Relaxed structures: HfSi5N8

A uniaxial stress strained HfSi5N8 along [001]. Positive strain is tensile. Indices refer to the conventional cell of the ordered crystal (I-4). The atoms and the rest of the lattice relaxed, so that the only stress is the imposed one.

HfSi5N8 (I-4), -1.6% uniaxial strain along [001], relaxed in PBEsol (VASP):
{"group": "I-4", "cell": {"a": 6.709, "c": 6.479}, "sites": [["Hf", "2a", 0, 0, 0], ["N", "8g", 0.0367, 0.7258, 0.3952], ["N", "8g", 0.0407, 0.7554, 0.8338], ["Si", "2c", 0, 0.5, 0.25], ["Si", "8g", 0.1133, 0.2526, 0.6217]]}

HfSi5N8 (I-4), -0.8% uniaxial strain along [001], relaxed in PBEsol (VASP):
{"group": "I-4", "cell": {"a": 6.691, "c": 6.532}, "sites": [["Hf", "2a", 0, 0, 0], ["N", "8g", 0.0366, 0.725, 0.3965], ["N", "8g", 0.0406, 0.7562, 0.8328], ["Si", "2c", 0, 0.5, 0.25], ["Si", "8g", 0.1132, 0.2526, 0.6218]]}

HfSi5N8 (I-4), +0.8% uniaxial strain along [001], relaxed in PBEsol (VASP):
{"group": "I-4", "cell": {"a": 6.655, "c": 6.637}, "sites": [["Hf", "2a", 0, 0, 0], ["N", "8g", 0.0365, 0.7234, 0.3988], ["N", "8g", 0.0404, 0.7579, 0.8308], ["Si", "2c", 0, 0.5, 0.25], ["Si", "8g", 0.1127, 0.2526, 0.6219]]}

HfSi5N8 (I-4), +1.6% uniaxial strain along [001], relaxed in PBEsol (VASP):
{"group": "I-4", "cell": {"a": 6.636, "c": 6.69}, "sites": [["Hf", "2a", 0, 0, 0], ["N", "8g", 0.0365, 0.7226, 0.4], ["N", "8g", 0.0404, 0.7587, 0.8298], ["Si", "2c", 0, 0.5, 0.25], ["Si", "8g", 0.1125, 0.2526, 0.6219]]}

HfSi5N8 (I-4), +1.6% uniaxial strain along [001], other dimensions held, relaxed in PBEsol (VASP):
{"group": "I-4", "cell": {"a": 6.673, "c": 6.69}, "sites": [["Hf", "2a", 0, 0, 0], ["N", "8g", 0.037, 0.7224, 0.4001], ["N", "8g", 0.0409, 0.759, 0.8298], ["Si", "2c", 0, 0.5, 0.25], ["Si", "8g", 0.1127, 0.2528, 0.6221]]}
